Relaxed structures: MgC2

Films of MgC2 with (100) faces were cut to different thicknesses. Each has the bulk's composition, and bare surfaces. The in-plane lattice was held at the bulk's, and all atoms relaxed.

The (100) surface of MgC2 (P42/mnm), 3.9 Å film, relaxed in HSE06:
6
Lattice="3.9283 0 0 0 4.9478 0 0 0 15.8482" pbc="T T F"
C 3.421 2.474 6.486
Mg 0.197 0 7.402
C 0.31 2.474 7.435
C 2.274 0 8.413
Mg 2.161 2.474 8.446
C 1.457 0 9.362

The (100) surface of MgC2 (P42/mnm), 3.9 Å film, relaxed in PBEsol:
6
Lattice="3.9235 0 0 0 4.9091 0 0 0 15.8482" pbc="T T F"
C 3.384 2.455 6.507
Mg 0.207 0 7.386
C 0.333 2.455 7.418
C 2.295 0 8.43
Mg 2.169 2.455 8.462
C 1.422 0 9.342

The (100) surface of MgC2 (P42/mnm), 3.9 Å film, relaxed in r2SCAN:
6
Lattice="3.9362 0 0 0 4.9345 0 0 0 15.8482" pbc="T T F"
C 3.428 2.467 6.489
Mg 0.197 0 7.392
C 0.311 2.467 7.438
C 2.279 0 8.41
Mg 2.165 2.467 8.456
C 1.46 0 9.359

The (100) surface of MgC2 (P42/mnm), 3.9 Å film, relaxed in r2SCAN+rVV10:
6
Lattice="3.9296 0 0 0 4.9113 0 0 0 15.8482" pbc="T T F"
C 3.42 2.456 6.488
Mg 0.197 0 7.383
C 0.312 2.456 7.436
C 2.277 0 8.413
Mg 2.162 2.456 8.465
C 1.455 0 9.36

The (100) surface of MgC2 (P42/mnm), 7.8 Å film, relaxed in HSE06:
12
Lattice="3.9283 0 0 0 4.9478 0 0 0 19.7704" pbc="T T F"
C 3.474 2.474 6.508
Mg 0.106 0 7.243
C 0.42 2.474 7.403
C 2.191 0 8.358
Mg 2.233 2.474 8.566
C 1.397 0 9.315
C 3.361 2.474 10.455
Mg 0.269 0 11.204
C 0.226 2.474 11.412
C 2.385 0 12.367
Mg 2.07 2.474 12.527
C 1.51 0 13.263

The (100) surface of MgC2 (P42/mnm), 7.8 Å film, relaxed in PBEsol:
12
Lattice="3.9235 0 0 0 4.9091 0 0 0 19.7704" pbc="T T F"
C 3.442 2.455 6.525
Mg 0.118 0 7.24
C 0.422 2.455 7.405
C 2.205 0 8.362
Mg 2.222 2.455 8.58
C 1.399 0 9.323
C 3.361 2.455 10.448
Mg 0.261 0 11.191
C 0.243 2.455 11.409
C 2.384 0 12.365
Mg 2.08 2.455 12.53
C 1.48 0 13.246

The (100) surface of MgC2 (P42/mnm), 7.8 Å film, relaxed in r2SCAN:
12
Lattice="3.9362 0 0 0 4.9345 0 0 0 19.7704" pbc="T T F"
C 3.48 2.467 6.503
Mg 0.109 0 7.236
C 0.417 2.467 7.403
C 2.199 0 8.357
Mg 2.234 2.467 8.568
C 1.401 0 9.314
C 3.369 2.467 10.456
Mg 0.266 0 11.202
C 0.23 2.467 11.414
C 2.385 0 12.368
Mg 2.077 2.467 12.534
C 1.512 0 13.268

The (100) surface of MgC2 (P42/mnm), 7.8 Å film, relaxed in r2SCAN+rVV10:
12
Lattice="3.9296 0 0 0 4.9113 0 0 0 19.7704" pbc="T T F"
C 3.47 2.456 6.502
Mg 0.113 0 7.231
C 0.413 2.456 7.403
C 2.2 0 8.36
Mg 2.226 2.456 8.574
C 1.402 0 9.317
C 3.366 2.456 10.454
Mg 0.261 0 11.196
C 0.235 2.456 11.411
C 2.378 0 12.368
Mg 2.077 2.456 12.539
C 1.505 0 13.269

The (100) surface of MgC2 (P42/mnm), 11.8 Å film, relaxed in HSE06:
18
Lattice="3.9283 0 0 0 4.9478 0 0 0 23.6926" pbc="T T F"
C 3.487 2.474 6.506
Mg 0.128 0 7.226
C 0.441 2.474 7.394
C 2.228 0 8.36
Mg 2.241 2.474 8.58
C 1.4 0 9.287
C 3.383 2.474 10.453
Mg 0.137 0 11.076
C 0.303 2.474 11.363
C 2.267 0 12.329
Mg 2.101 2.474 12.616
C 1.419 0 13.24
C 3.364 2.474 14.406
Mg 0.277 0 15.112
C 0.264 2.474 15.333
C 2.405 0 16.299
Mg 2.093 2.474 16.467
C 1.523 0 17.187

The (100) surface of MgC2 (P42/mnm), 11.8 Å film, relaxed in PBEsol:
18
Lattice="3.9235 0 0 0 4.9091 0 0 0 23.6926" pbc="T T F"
C 3.454 2.455 6.529
Mg 0.142 0 7.229
C 0.444 2.455 7.4
C 2.245 0 8.371
Mg 2.231 2.455 8.597
C 1.401 0 9.298
C 3.377 2.455 10.453
Mg 0.13 0 11.067
C 0.307 2.455 11.373
C 2.268 0 12.32
Mg 2.092 2.455 12.626
C 1.415 0 13.24
C 3.363 2.455 14.395
Mg 0.27 0 15.096
C 0.283 2.455 15.322
C 2.406 0 16.293
Mg 2.104 2.455 16.463
C 1.493 0 17.164

The (100) surface of MgC2 (P42/mnm), 11.8 Å film, relaxed in r2SCAN:
18
Lattice="3.9362 0 0 0 4.9345 0 0 0 23.6926" pbc="T T F"
C 3.493 2.467 6.498
Mg 0.131 0 7.216
C 0.438 2.467 7.389
C 2.235 0 8.355
Mg 2.243 2.467 8.577
C 1.404 0 9.283
C 3.39 2.467 10.451
Mg 0.14 0 11.076
C 0.303 2.467 11.363
C 2.272 0 12.33
Mg 2.108 2.467 12.617
C 1.421 0 13.242
C 3.372 2.467 14.409
Mg 0.274 0 15.115
C 0.267 2.467 15.337
C 2.406 0 16.303
Mg 2.099 2.467 16.477
C 1.525 0 17.195

The (100) surface of MgC2 (P42/mnm), 11.8 Å film, relaxed in r2SCAN+rVV10:
18
Lattice="3.9296 0 0 0 4.9113 0 0 0 23.6926" pbc="T T F"
C 3.482 2.456 6.499
Mg 0.135 0 7.215
C 0.433 2.456 7.393
C 2.238 0 8.362
Mg 2.233 2.456 8.587
C 1.406 0 9.289
C 3.384 2.456 10.451
Mg 0.138 0 11.073
C 0.305 2.456 11.363
C 2.27 0 12.329
Mg 2.102 2.456 12.62
C 1.419 0 13.241
C 3.371 2.456 14.403
Mg 0.268 0 15.106
C 0.274 2.456 15.331
C 2.398 0 16.3
Mg 2.1 2.456 16.477
C 1.517 0 17.193

The (100) surface of MgC2 (P42/mnm), 15.7 Å film, relaxed in HSE06:
24
Lattice="3.9283 0 0 0 4.9478 0 0 0 27.6148" pbc="T T F"
C 3.5 2.474 6.503
Mg 0.145 0 7.222
C 0.454 2.474 7.391
C 2.246 0 8.357
Mg 2.252 2.474 8.58
C 1.419 0 9.284
C 3.384 2.474 10.454
Mg 0.144 0 11.061
C 0.306 2.474 11.362
C 2.294 0 12.334
Mg 2.08 2.474 12.646
C 1.417 0 13.215
C 3.381 2.474 14.399
Mg 0.115 0 14.968
C 0.329 2.474 15.281
C 2.27 0 16.253
Mg 2.108 2.474 16.554
C 1.42 0 17.161
C 3.383 2.474 18.33
Mg 0.288 0 19.035
C 0.282 2.474 19.258
C 2.419 0 20.223
Mg 2.11 2.474 20.393
C 1.536 0 21.112

The (100) surface of MgC2 (P42/mnm), 15.7 Å film, relaxed in PBEsol:
24
Lattice="3.9235 0 0 0 4.9091 0 0 0 27.6148" pbc="T T F"
C 3.468 2.455 6.529
Mg 0.16 0 7.229
C 0.457 2.455 7.4
C 2.264 0 8.371
Mg 2.243 2.455 8.599
C 1.421 0 9.3
C 3.378 2.455 10.458
Mg 0.138 0 11.056
C 0.31 2.455 11.375
C 2.297 0 12.33
Mg 2.071 2.455 12.658
C 1.412 0 13.219
C 3.374 2.455 14.396
Mg 0.109 0 14.956
C 0.335 2.455 15.285
C 2.272 0 16.24
Mg 2.1 2.455 16.558
C 1.416 0 17.157
C 3.383 2.455 18.315
Mg 0.281 0 19.015
C 0.302 2.455 19.244
C 2.419 0 20.214
Mg 2.122 2.455 20.386
C 1.506 0 21.086

The (100) surface of MgC2 (P42/mnm), 15.7 Å film, relaxed in r2SCAN:
24
Lattice="3.9362 0 0 0 4.9345 0 0 0 27.6148" pbc="T T F"
C 3.506 2.467 6.491
Mg 0.147 0 7.208
C 0.451 2.467 7.383
C 2.253 0 8.348
Mg 2.254 2.467 8.573
C 1.423 0 9.277
C 3.39 2.467 10.448
Mg 0.147 0 11.058
C 0.307 2.467 11.357
C 2.298 0 12.331
Mg 2.087 2.467 12.642
C 1.419 0 13.214
C 3.387 2.467 14.401
Mg 0.119 0 14.973
C 0.33 2.467 15.284
C 2.275 0 16.257
Mg 2.115 2.467 16.557
C 1.422 0 17.167
C 3.391 2.467 18.338
Mg 0.286 0 19.042
C 0.285 2.467 19.266
C 2.419 0 20.232
Mg 2.115 2.467 20.407
C 1.538 0 21.124

The (100) surface of MgC2 (P42/mnm), 15.7 Å film, relaxed in r2SCAN+rVV10:
24
Lattice="3.9296 0 0 0 4.9113 0 0 0 27.6148" pbc="T T F"
C 3.494 2.456 6.496
Mg 0.152 0 7.211
C 0.445 2.456 7.39
C 2.256 0 8.359
Mg 2.243 2.456 8.586
C 1.425 0 9.287
C 3.384 2.456 10.452
Mg 0.145 0 11.059
C 0.308 2.456 11.361
C 2.298 0 12.334
Mg 2.08 2.456 12.648
C 1.418 0 13.218
C 3.383 2.456 14.397
Mg 0.116 0 14.967
C 0.333 2.456 15.281
C 2.273 0 16.254
Mg 2.11 2.456 16.556
C 1.419 0 17.163
C 3.39 2.456 18.327
Mg 0.278 0 19.029
C 0.291 2.456 19.256
C 2.41 0 20.225
Mg 2.116 2.456 20.404
C 1.529 0 21.119
